Relaxed structures: GeBi3SbTe7

In GeBi3SbTe7, every Sb atom was replaced by Ga or In. Each began in the structure of GeBi3SbTe7, and the atoms and the lattice relaxed within its symmetry.

GeBi3SbTe7 (P3m1), relaxed in rev-vdW-DF2 (VASP):
{"group": "P3m1", "cell": {"a": 4.367, "c": 23.972}, "sites": [["Bi", "1b", "1/3", "2/3", 0.5826], ["Bi", "1b", "1/3", "2/3", 0.8444], ["Bi", "1c", "2/3", "1/3", 0.1572], ["Ge", "1a", 0, 0, 0.0008], ["Sb", "1c", "2/3", "1/3", 0.4146], ["Te", "1a", 0, 0, 0.2308], ["Te", "1a", 0, 0, 0.4963], ["Te", "1a", 0, 0, 0.7709], ["Te", "1b", "1/3", "2/3", 0.07], ["Te", "1b", "1/3", "2/3", 0.3442], ["Te", "1c", "2/3", "1/3", 0.6564], ["Te", "1c", "2/3", "1/3", 0.9318]]}

GeBi3GaTe7 (P3m1), relaxed in rev-vdW-DF2 (VASP):
{"group": "P3m1", "cell": {"a": 4.306, "c": 23.688}, "sites": [["Bi", "1b", "1/3", "2/3", 0.5756], ["Bi", "1b", "1/3", "2/3", 0.8423], ["Bi", "1c", "2/3", "1/3", 0.1635], ["Ga", "1c", "2/3", "1/3", 0.4105], ["Ge", "1a", 0, 0, 0.0028], ["Te", "1a", 0, 0, 0.2392], ["Te", "1a", 0, 0, 0.4881], ["Te", "1a", 0, 0, 0.7664], ["Te", "1b", "1/3", "2/3", 0.0734], ["Te", "1b", "1/3", "2/3", 0.3542], ["Te", "1c", "2/3", "1/3", 0.652], ["Te", "1c", "2/3", "1/3", 0.9319]]}

GeBi3InTe7 (P3m1), relaxed in rev-vdW-DF2 (VASP):
{"group": "P3m1", "cell": {"a": 4.36, "c": 23.811}, "sites": [["Bi", "1b", "1/3", "2/3", 0.5808], ["Bi", "1b", "1/3", "2/3", 0.8436], ["Bi", "1c", "2/3", "1/3", 0.1592], ["Ge", "1a", 0, 0, 0.0014], ["In", "1c", "2/3", "1/3", 0.4127], ["Te", "1a", 0, 0, 0.2331], ["Te", "1a", 0, 0, 0.4936], ["Te", "1a", 0, 0, 0.7692], ["Te", "1b", "1/3", "2/3", 0.0703], ["Te", "1b", "1/3", "2/3", 0.35], ["Te", "1c", "2/3", "1/3", 0.655], ["Te", "1c", "2/3", "1/3", 0.931]]}
